Relaxed structures: YbNi2Sn

In YbNi2Sn, a fraction x of the Sn atoms was replaced by Pb. Every composition used one cell of 16 atoms with 4 of these sites, and the atoms and the lattice relaxed.

YbNi2Sn (Pm-3m), relaxed in r2SCAN (doubtful):
{"group": "Pm-3m", "cell": {"a": 6.46}, "sites": [["Ni", "8g", 0.2744, 0.2744, 0.2744], ["Sn", "1b", 0.5, 0.5, 0.5], ["Sn", "3c", 0, 0.5, 0.5], ["Yb", "1a", 0, 0, 0], ["Yb", "3d", 0, 0, 0.5]]}

YbNi2Sn (Pm-3m), relaxed in PBEsol:
{"group": "Pm-3m", "cell": {"a": 6.411}, "sites": [["Ni", "8g", 0.2719, 0.2719, 0.2719], ["Sn", "1b", 0.5, 0.5, 0.5], ["Sn", "3c", 0, 0.5, 0.5], ["Yb", "1a", 0, 0, 0], ["Yb", "3d", 0, 0, 0.5]]}

YbNi2Sn (Pm-3m), relaxed in HSE06:
{"group": "Pm-3m", "cell": {"a": 6.548}, "sites": [["Ni", "8g", 0.2816, 0.2816, 0.2816], ["Sn", "1b", 0.5, 0.5, 0.5], ["Sn", "3c", 0, 0.5, 0.5], ["Yb", "1a", 0, 0, 0], ["Yb", "3d", 0, 0, 0.5]]}

Yb4Ni8Sn3Pb (P4/mmm), relaxed in PBEsol:
{"group": "P4/mmm", "cell": {"a": 6.396, "c": 6.525}, "sites": [["Ni", "8r", 0.2673, 0.2673, 0.2214], ["Pb", "1d", 0.5, 0.5, 0.5], ["Sn", "1c", 0.5, 0.5, 0], ["Sn", "2f", 0, 0.5, 0], ["Yb", "1a", 0, 0, 0], ["Yb", "1b", 0, 0, 0.5], ["Yb", "2e", 0, 0.5, 0.5]]}

Yb4Ni8Sn3Pb (P4/mmm), relaxed in HSE06:
{"group": "P4/mmm", "cell": {"a": 6.475, "c": 6.783}, "sites": [["Ni", "8r", 0.2777, 0.2777, 0.212], ["Pb", "1d", 0.5, 0.5, 0.5], ["Sn", "1c", 0.5, 0.5, 0], ["Sn", "2f", 0, 0.5, 0], ["Yb", "1a", 0, 0, 0], ["Yb", "1b", 0, 0, 0.5], ["Yb", "2e", 0, 0.5, 0.5]]}

Yb2Ni4SnPb (P4/mmm), relaxed in PBEsol:
{"group": "P4/mmm", "cell": {"a": 6.5, "c": 6.401}, "sites": [["Ni", "8r", 0.2746, 0.2746, 0.2614], ["Pb", "2e", 0, 0.5, 0.5], ["Sn", "1c", 0.5, 0.5, 0], ["Sn", "1d", 0.5, 0.5, 0.5], ["Yb", "1a", 0, 0, 0], ["Yb", "1b", 0, 0, 0.5], ["Yb", "2f", 0, 0.5, 0]]}

Yb2Ni4SnPb (P4/mmm), relaxed in HSE06:
{"group": "P4/mmm", "cell": {"a": 6.714, "c": 6.405}, "sites": [["Ni", "8r", 0.2849, 0.2849, 0.2747], ["Pb", "2e", 0, 0.5, 0.5], ["Sn", "1c", 0.5, 0.5, 0], ["Sn", "1d", 0.5, 0.5, 0.5], ["Yb", "1a", 0, 0, 0], ["Yb", "1b", 0, 0, 0.5], ["Yb", "2f", 0, 0.5, 0]]}
